Relaxed structures: IrNiAs

One point defect at a time was put into IrNiAs: Ir-on-Ni antisite; Ir-on-As antisite; As-on-Ir antisite. The perfect cell has 24 atoms. Its lattice was held, and the atoms relaxed.

A neutral Ir-on-Ni antisite in IrNiAs (P4/nmm), 24-atom cell, relaxed in PBEsol (VASP):
{"group": "I-4m2", "cell": {"a": 7.205, "c": 12.149}, "sites": [["As", "8i", 0, 0.2481, 0.626], ["As", "8i", 0, 0.26, 0.125], ["Ir", "2a", 0, 0, 0], ["Ir", "8i", 0, 0.2484, 0.3179], ["Ir", "8i", 0, 0.2574, 0.8189], ["Ni", "2b", 0, 0, 0.5], ["Ni", "4f", 0, 0.5, 0.5027], ["Ni", "8g", 0.2427, 0.2427, 0.5]]}

A neutral Ir-on-As antisite in IrNiAs (P4/nmm), 24-atom cell, relaxed in PBEsol (VASP):
{"group": "I4mm", "cell": {"a": 7.205, "c": 12.149}, "sites": [["As", "2a", 0, 0, 0.6274], ["As", "4b", 0, 0.5, 0.1252], ["As", "8c", 0.2468, 0.2468, 0.3743], ["Ir", "2a", 0, 0, 0.126], ["Ir", "2a", 0, 0, 0.3309], ["Ir", "2a", 0, 0, 0.8227], ["Ir", "4b", 0, 0.5, 0.3206], ["Ir", "8c", 0.2483, 0.2483, 0.6805], ["Ni", "8d", 0, 0.2512, 0.503], ["Ni", "8d", 0, 0.2525, 0.9926]]}

A neutral As-on-Ir antisite in IrNiAs (P4/nmm), 24-atom cell, relaxed in PBEsol (VASP):
{"group": "I4mm", "cell": {"a": 7.205, "c": 12.149}, "sites": [["As", "2a", 0, 0, 0.1453], ["As", "2a", 0, 0, 0.3679], ["As", "2a", 0, 0, 0.614], ["As", "4b", 0, 0.5, 0.1229], ["As", "8c", 0.2336, 0.2336, 0.8726], ["Ir", "2a", 0, 0, 0.8097], ["Ir", "4b", 0, 0.5, 0.3153], ["Ir", "8c", 0.2478, 0.2478, 0.6768], ["Ni", "8d", 0, 0.2444, 0.0064], ["Ni", "8d", 0, 0.2584, 0.4909]]}
